Hf3Zr3MnSn2 (P-62m)

The starting structure is a calculated one from the Open Quantum Materials Database.

Structure relaxed by r2SCAN in our DFT code. Relaxed separately: PBEsol (our DFT code), the machine-learned potential MACE-MPA-0 and the hybrid HSE06 (our DFT code).

Computing times, on virtual CPUs of a shared Intel Xeon server
Method | k-points | One run
r2SCAN (our DFT code) | 5×5×9 | 2.2 min on 1 CPU
r2SCAN (VASP) | 5×5×9 | not given
PBEsol (our DFT code) | 5×5×9 | 96 s on 1 CPU
SCAN+rVV10 (VASP) | 5×5×9 | not given
r2SCAN+rVV10 (our DFT code) | 5×5×9 | 92 s on 1 CPU
HSE06 (our DFT code) | 5×5×9 | 2.8 min on 8 CPUs
HSE12s (our DFT code) | 5×5×9 | 2.1 min on 12 CPUs
MACE-MPA-0 | n/a | under 1 s on 1 CPU
PBEsol+DMFT (w2dynamics) | 10×6×6 | not given
One run is the wall time to compute the 9-atom cell from scratch, at fixed geometry with those k-points, plus any analysis of its bands, orbitals and charges, which differs between methods. DMFT's k-points and times are for primitive cells, which can have fewer atoms, and one run covers its bands and all the iterations of its loop.

The properties listed below are for a state with no moment on Mn. The formation energy's elemental references include antiferromagnetic fcc Mn. HSE06 tends to make a metal's bands too wide and its moments too large, so a GGA is often nearer to measurement. The density of states is a broadened average over interpolated bands, and can be 20% or more from the value at the Fermi level itself. The k-mesh alone can make changes of about 3% in the density of states, so its trend here is hardly resolved.

Method | Formation energy (eV/atom) | Bulk modulus (GPa) | Density of states within 0.4 eV of E_F (states/eV per atom) | Shear modulus (GPa)
r2SCAN | −0.348 | n/a | 0.93 | n/a
PBEsol | −0.409 | 119 | 0.99 | 41
MACE-MPA-0 | −0.382 | 99 | n/a | 45
HSE06 | −0.195 | n/a | 0.70 | n/a

At 0 K, PBEsol finds no imaginary vibration at the zone centre.

The crystal is hexagonal (P-62m). Its primitive cell in JSON:
{"lattice_angstrom": [[7.906, 0.0, 0.0], [-3.953, 6.8468, 0.0], [0.0, 0.0, 3.5173]], "species": ["Mn", "Zr", "Zr", "Zr", "Sn", "Sn", "Hf", "Hf", "Hf"], "fractional": [[0.0, 0.0, 0.5], [0.0, 0.3895, 0.5], [0.3895, 0.0, 0.5], [0.6105, 0.6105, 0.5], [0.6667, 0.3333, 0.0], [0.3333, 0.6667, 0.0], [0.0, 0.7615, 0.0], [0.7615, 0.0, 0.0], [0.2385, 0.2385, 0.0]]}